Computed properties of Na2CuAg3Cl6 (C2)

Na2CuAg3Cl6 was derived from LiAgCl2 (P-4m2) by replacing Li by Cu, then replacing 66.7% of the Cu by Na in an ordered pattern.

PBEsol: plane-wave DFT (our DFT code), gave the structure
HSE06: hybrid DFT (VASP), at the PBEsol geometry
PET-OMat-S: machine-learned potential, relaxed for itself

Computing times, on virtual CPUs of a shared AMD EPYC server
Method | k-points | One run
PBEsol (our DFT code) | 5×5×4 | 98 s on 1 CPU
r2SCAN (our DFT code) | 5×5×4 | 76 s on 1 CPU
B3PW91 (VASP) | 3×3×2 | not given
HSE06 (VASP) | 3×3×2 | not given
PET-OMat-S | n/a | under 1 s on 1 CPU
One run is the wall time to compute the 12-atom cell from scratch, at fixed geometry with those k-points, plus any analysis of its bands, orbitals and charges, which differs between methods.

The cell's proportions changed by 22% as it relaxed.

The crystal is monoclinic (C2). Its primitive cell in fractional coordinates:
a, b, c = 6.024, 6.971, 8.144 Å; α, β, γ = 77.99°, 90°, 115.6°
Cu 0.0073 0 0
Na 0.3314 0.6786 0.304
Na 0.6528 0.3214 0.696
Cl 0.6357 0.6926 0.0583
Cl 0.9063 0.3294 0.4254
Cl 0.2084 0.9747 0.772
Cl 0.9431 0.3074 0.9417
Cl 0.2337 0.0253 0.228
Cl 0.5769 0.6706 0.5746
Ag 0.671 0.3379 0.1696
Ag 0.0004 0 0.5
Ag 0.333 0.6621 0.8304

Na has 4 Cl at 2.66 to 2.68 Å; Cu has 4 Cl at 2.29 to 2.30 Å; Ag has 4 Cl at 2.52 to 2.58 Å.

At 0 K, PBEsol finds a vibration that is very soft or unstable.

Property | PBEsol | HSE06 | PET-OMat-S
Band gap (eV) | 1.03 | 2.77 | n/a
Formation energy (eV/atom) | −0.863 | n/a | −1.016
Volume per atom (Å³) | 25.01 | n/a | 26.84
Bulk modulus (GPa) | 22 | n/a | 26
Harmonic-mean electron mass (m_e) | 0.335 | n/a | n/a
Shear modulus (GPa) | 3 | n/a | 4

In PBEsol the gap is direct in this ordered cell; the valence edge is mainly Cu d; the conduction edge is mainly Ag s and Cl s. Local-orbital LDA in the program SIESTA has no result, as its relaxation didn't settle in 14 steps.